Relaxed structures: InTeS2

Films of InTeS2 with (10-10) faces were cut to different thicknesses. Each has the bulk's composition, and bare surfaces. Indices refer to the conventional cell of the ordered crystal (R-3m). The in-plane lattice was held at the bulk's, and all atoms relaxed.

InTeS2 (R-3m), relaxed in PBEsol (our DFT code):
{"group": "R-3m", "cell": {"a": 3.77, "c": 24.284}, "sites": [["In", "3a", 0, 0, 0], ["S", "6c", 0, 0, 0.3925], ["Te", "3b", 0, 0, 0.5]]}

The (10-10) surface of InTeS2 (R-3m), 4.4 Å film, relaxed in PBEsol (our DFT code):
16
Lattice="3.7701 0 0 0 24.284 0 0 0 16.265" pbc="T T F"
S 1.885 22.377 6.032
In 1.885 7.511 6.723
S 1.885 17.373 6.892
Te 1.885 20.155 6.902
S 0 1.344 7.027
Te 0 3.577 7.913
In 1.885 23.976 7.965
S 1.885 9.737 8.094
S 0 6.452 8.171
In 0 16.498 8.3
Te 1.885 12.612 8.352
S 1.885 14.845 9.238
Te 0 20.318 9.363
S 0 23.1 9.373
In 0 8.678 9.542
S 0 18.096 10.233

The (10-10) surface of InTeS2 (R-3m), 5.4 Å film, relaxed in PBEsol (our DFT code):
20
Lattice="3.7701 0 0 0 24.284 0 0 0 17.3534" pbc="T T F"
In 1.885 8.202 6.005
S 1.885 22.669 6.718
S 0 6.553 6.918
S 1.885 17.522 6.972
Te 1.885 20.394 7.305
S 0 1.38 7.438
Te 0 3.788 7.628
In 0 16.479 8.223
S 1.885 9.576 8.357
In 1.885 0 8.677
Te 1.885 12.142 8.677
S 1.885 14.708 8.997
In 0 7.805 9.13
Te 0 20.496 9.725
S 0 22.904 9.916
Te 1.885 3.89 10.048
S 1.885 6.762 10.381
S 0 17.731 10.436
S 1.885 1.616 10.635
In 1.885 16.082 11.348

The (10-10) surface of InTeS2 (R-3m), 6.5 Å film, relaxed in PBEsol (our DFT code):
24
Lattice="3.7701 0 0 0 24.284 0 0 0 18.4417" pbc="T T F"
In 1.885 7.919 6.097
S 1.885 17.627 6.496
S 1.885 22.694 6.844
Te 1.885 20.424 7.373
S 0 6.565 7.539
S 0 1.43 7.661
In 0 16.562 7.718
Te 0 3.896 7.99
S 1.885 14.764 8.407
S 1.885 9.521 8.457
Te 1.885 11.986 8.625
In 1.885 0.077 8.807
In 0 8.017 9.635
Te 0 20.393 9.817
S 0 17.615 10.035
S 0 22.858 9.985
Te 1.885 4.198 10.452
In 1.885 15.817 10.724
S 1.885 6.664 10.781
S 1.885 1.53 10.902
Te 0 11.954 11.068
S 0 9.684 11.598
S 0 14.752 11.946
In 0 0.175 12.345

The (10-10) surface of InTeS2 (R-3m), 6.5 Å film, relaxed in r2SCAN (VASP):
24
Lattice="3.8146 0 0 0 24.3436 0 0 0 18.4417" pbc="T T F"
In 1.907 7.909 6.018
S 1.907 17.617 6.459
S 1.907 22.745 6.85
Te 1.907 20.494 7.383
S 0 6.594 7.504
S 0 1.421 7.673
In 0 16.587 7.686
Te 0 3.888 7.973
S 1.907 9.533 8.438
S 1.907 14.794 8.44
Te 1.907 11.996 8.609
In 1.907 0.087 8.838
In 0 8.027 9.604
Te 0 20.462 9.833
S 0 17.664 10.001
S 0 22.926 10.003
Te 1.907 4.227 10.469
S 1.907 6.694 10.769
In 1.907 15.872 10.756
S 1.907 1.521 10.938
Te 0 11.964 11.058
S 0 9.713 11.592
S 0 14.841 11.983
In 0 0.206 12.423
